Relaxed structures: Ti4NiGaN2

In Ti4NiGaN2, one Ga atom in 4 was replaced by Ge, Cd or In. All runs used one cell of 32 atoms, in which the atoms and the lattice relaxed.

Ti4NiGaN2 (P-6m2), relaxed in HSE06:
{"group": "P-6m2", "cell": {"a": 2.952, "c": 12.943}, "sites": [["Ga", "1d", "1/3", "2/3", 0.5], ["N", "2i", "2/3", "1/3", 0.2419], ["Ni", "1a", 0, 0, 0], ["Ti", "2g", 0, 0, 0.3317], ["Ti", "2h", "1/3", "2/3", 0.1513]]}

Ge substituting for Ga in Ti4NiGaN2 (P-6m2), 1 in 4, relaxed in r2SCAN:
{"group": "P-6m2", "cell": {"a": 5.935, "c": 12.908}, "sites": [["Ga", "3k", 0.0038, 0.5019, 0.5], ["Ge", "1b", 0, 0, 0.5], ["N", "2i", "2/3", "1/3", 0.2431], ["N", "6n", 0.1663, 0.3326, 0.2426], ["Ni", "1c", "1/3", "2/3", 0], ["Ni", "3j", 0.336, 0.168, 0], ["Ti", "2g", 0, 0, 0.1505], ["Ti", "2h", "1/3", "2/3", 0.3324], ["Ti", "6n", 0.3331, 0.1666, 0.3339], ["Ti", "6n", 0.5001, 0.0002, 0.151]]}

Ge substituting for Ga in Ti4NiGaN2 (P-6m2), 1 in 4, relaxed in PBEsol:
{"group": "P-6m2", "cell": {"a": 5.894, "c": 12.839}, "sites": [["Ga", "3k", 0.0034, 0.5017, 0.5], ["Ge", "1b", 0, 0, 0.5], ["N", "2i", "2/3", "1/3", 0.2431], ["N", "6n", 0.1663, 0.3326, 0.2426], ["Ni", "1c", "1/3", "2/3", 0], ["Ni", "3j", 0.3361, 0.168, 0], ["Ti", "2g", 0, 0, 0.1508], ["Ti", "2h", "1/3", "2/3", 0.332], ["Ti", "6n", 0.3329, 0.1665, 0.3334], ["Ti", "6n", 0.5001, 0.0002, 0.1514]]}

Ge substituting for Ga in Ti4NiGaN2 (P-6m2), 1 in 4, relaxed in HSE06:
{"group": "P-6m2", "cell": {"a": 5.901, "c": 12.913}, "sites": [["Ga", "3k", 0.0035, 0.5017, 0.5], ["Ge", "1b", 0, 0, 0.5], ["N", "2i", "2/3", "1/3", 0.2425], ["N", "6n", 0.1664, 0.3327, 0.242], ["Ni", "1c", "1/3", "2/3", 0], ["Ni", "3j", 0.335, 0.1675, 0], ["Ti", "2g", 0, 0, 0.1513], ["Ti", "2h", "1/3", "2/3", 0.332], ["Ti", "6n", 0.3329, 0.1665, 0.3335], ["Ti", "6n", 0.5001, 0.0002, 0.1516]]}

Cd substituting for Ga in Ti4NiGaN2 (P-6m2), 1 in 4, relaxed in r2SCAN:
{"group": "P-6m2", "cell": {"a": 5.95, "c": 13.06}, "sites": [["Cd", "1b", 0, 0, 0.5], ["Ga", "3k", 0.5008, 0.0016, 0.5], ["N", "2i", "2/3", "1/3", 0.2399], ["N", "6n", 0.1673, 0.3345, 0.2405], ["Ni", "1c", "1/3", "2/3", 0], ["Ni", "3j", 0.33, 0.165, 0], ["Ti", "2g", 0, 0, 0.15], ["Ti", "2h", "1/3", "2/3", 0.3304], ["Ti", "6n", 0.0009, 0.5005, 0.149], ["Ti", "6n", 0.3353, 0.1676, 0.3275]]}

Cd substituting for Ga in Ti4NiGaN2 (P-6m2), 1 in 4, relaxed in PBEsol:
{"group": "P-6m2", "cell": {"a": 5.915, "c": 12.963}, "sites": [["Cd", "1b", 0, 0, 0.5], ["Ga", "3k", 0.5003, 0.0005, 0.5], ["N", "2i", "2/3", "1/3", 0.2395], ["N", "6n", 0.1673, 0.3346, 0.2404], ["Ni", "1c", "1/3", "2/3", 0], ["Ni", "3j", 0.3294, 0.1647, 0], ["Ti", "2g", 0, 0, 0.1503], ["Ti", "2h", "1/3", "2/3", 0.3298], ["Ti", "6n", 0.0009, 0.5004, 0.1492], ["Ti", "6n", 0.3355, 0.1677, 0.327]]}

Cd substituting for Ga in Ti4NiGaN2 (P-6m2), 1 in 4, relaxed in HSE06:
{"group": "P-6m2", "cell": {"a": 5.918, "c": 13.064}, "sites": [["Cd", "1b", 0, 0, 0.5], ["Ga", "3k", 0.5005, 0.001, 0.5], ["N", "2i", "2/3", "1/3", 0.2394], ["N", "6n", 0.1673, 0.3346, 0.2399], ["Ni", "1c", "1/3", "2/3", 0], ["Ni", "3j", 0.3314, 0.1657, 0], ["Ti", "2g", 0, 0, 0.1504], ["Ti", "2h", "1/3", "2/3", 0.3295], ["Ti", "6n", 0.0011, 0.5005, 0.1497], ["Ti", "6n", 0.3352, 0.1676, 0.3269]]}

In substituting for Ga in Ti4NiGaN2 (P-6m2), 1 in 4, relaxed in r2SCAN:
{"group": "P-6m2", "cell": {"a": 5.952, "c": 13.057}, "sites": [["Ga", "3k", 0.5019, 0.0038, 0.5], ["In", "1b", 0, 0, 0.5], ["N", "2i", "2/3", "1/3", 0.239], ["N", "6n", 0.1671, 0.3342, 0.2403], ["Ni", "1c", "1/3", "2/3", 0], ["Ni", "3j", 0.3301, 0.1651, 0], ["Ti", "2g", 0, 0, 0.1496], ["Ti", "2h", "1/3", "2/3", 0.3311], ["Ti", "6n", 0.001, 0.5005, 0.149], ["Ti", "6n", 0.3362, 0.1681, 0.3278]]}

In substituting for Ga in Ti4NiGaN2 (P-6m2), 1 in 4, relaxed in PBEsol:
{"group": "P-6m2", "cell": {"a": 5.915, "c": 12.969}, "sites": [["Ga", "3k", 0.5015, 0.0029, 0.5], ["In", "1b", 0, 0, 0.5], ["N", "2i", "2/3", "1/3", 0.2389], ["N", "6n", 0.1671, 0.3343, 0.2403], ["Ni", "1c", "1/3", "2/3", 0], ["Ni", "3j", 0.3288, 0.1644, 0], ["Ti", "2g", 0, 0, 0.1502], ["Ti", "2h", "1/3", "2/3", 0.3304], ["Ti", "6n", 0.0009, 0.5005, 0.1492], ["Ti", "6n", 0.3362, 0.1681, 0.3274]]}

In substituting for Ga in Ti4NiGaN2 (P-6m2), 1 in 4, relaxed in HSE06:
{"group": "P-6m2", "cell": {"a": 5.922, "c": 13.044}, "sites": [["Ga", "3k", 0.5014, 0.0027, 0.5], ["In", "1b", 0, 0, 0.5], ["N", "2i", "2/3", "1/3", 0.2386], ["N", "6n", 0.167, 0.334, 0.2398], ["Ni", "1c", "1/3", "2/3", 0], ["Ni", "3j", 0.331, 0.1655, 0], ["Ti", "2g", 0, 0, 0.15], ["Ti", "2h", "1/3", "2/3", 0.3302], ["Ti", "6n", 0.0009, 0.5005, 0.1496], ["Ti", "6n", 0.336, 0.168, 0.3273]]}
